Relaxed structures: K2NaBiF6

Hydrostatic pressure was applied to K2NaBiF6. The atoms and the lattice relaxed at each pressure.

K2NaBiF6 (P4/mmm), at 1.5 GPa, relaxed in PBEsol (GPAW):
{"group": "P4/mmm", "cell": {"a": 4.456, "c": 9.042}, "sites": [["Bi", "1c", 0.5, 0.5, 0], ["F", "2e", 0, 0.5, 0.5], ["F", "2f", 0, 0.5, 0], ["F", "2h", 0.5, 0.5, 0.2431], ["K", "2g", 0, 0, 0.33], ["Na", "1d", 0.5, 0.5, 0.5]]}

K2NaBiF6 (P4/mmm), at 3 GPa, relaxed in PBEsol (GPAW):
{"group": "P4/mmm", "cell": {"a": 4.423, "c": 8.886}, "sites": [["Bi", "1c", 0.5, 0.5, 0], ["F", "2e", 0, 0.5, 0.5], ["F", "2f", 0, 0.5, 0], ["F", "2h", 0.5, 0.5, 0.2461], ["K", "2g", 0, 0, 0.3279], ["Na", "1d", 0.5, 0.5, 0.5]]}

K2NaBiF6 (P4/mmm), at 6 GPa, relaxed in PBEsol (GPAW):
{"group": "P4/mmm", "cell": {"a": 4.365, "c": 8.669}, "sites": [["Bi", "1c", 0.5, 0.5, 0], ["F", "2e", 0, 0.5, 0.5], ["F", "2f", 0, 0.5, 0], ["F", "2h", 0.5, 0.5, 0.25], ["K", "2g", 0, 0, 0.3246], ["Na", "1d", 0.5, 0.5, 0.5]]}
